MnSb4 (P-1)

This crystal was built from ReSb4 (P-1; itself made from MnP4 by substitution) by replacing Re by Mn.

Structure relaxed by PBEsol in the program VASP. Also run on that structure: r2SCAN (VASP). Relaxed separately: the machine-learned potential MACE-MPA-0.

Computing times, on virtual CPUs of a shared server
Method | k-points | One run
PBEsol (VASP) | 5×5×5 | 2.6 min on 12 CPUs
r2SCAN (VASP) | 5×5×5 | 4.8 min on 12 CPUs
MACE-MPA-0 | n/a | under 1 s on 1 CPU
One run is the wall time to compute the 10-atom cell from scratch, at fixed geometry with those k-points, plus any analysis of its bands, orbitals and charges, which differs between methods.

To within 0.02 Å, the relaxed crystal has the higher symmetry C2/m. In a test of crystals so near a higher symmetry, about one in twenty had stopped over 1 meV per atom short of its minimum. The density of states is a broadened average over interpolated bands, and can be 20% or more from the value at the Fermi level itself. The formation energy's elemental references include antiferromagnetic fcc Mn. The spins were started parallel, and another order may lie lower.

Triclinic, P-1 (No. 2), with a = 4.054 Å, b = 5.724 Å, c = 6.269 Å, α = 71.1°, β = 71.2°, γ = 89.9°
Sb 2i (0.787, 0.193, 0.426), 2i (0.443, 0.729, 0.114)
Mn 1c (0, 1/2, 0)

At 0 K, MACE-MPA-0 finds no imaginary vibration in a supercell of 80 atoms. In PBEsol it is unstable against its elements.

Formation energy (eV/atom): PBEsol gives 0.064, MACE-MPA-0 gives 0.026
Spin moment per atom (μB): PBEsol gives 0.43, r2SCAN gives 0.56
Volume per atom (Å³): PBEsol gives 25.89, MACE-MPA-0 gives 27.33
Bulk modulus (GPa): MACE-MPA-0 gives 34
Density of states within 0.4 eV of E_F (states/eV per atom): PBEsol gives 0.62, r2SCAN gives 0.42

It has no band gap in PBEsol, and the states at the Fermi level are mainly Mn d and Sb p.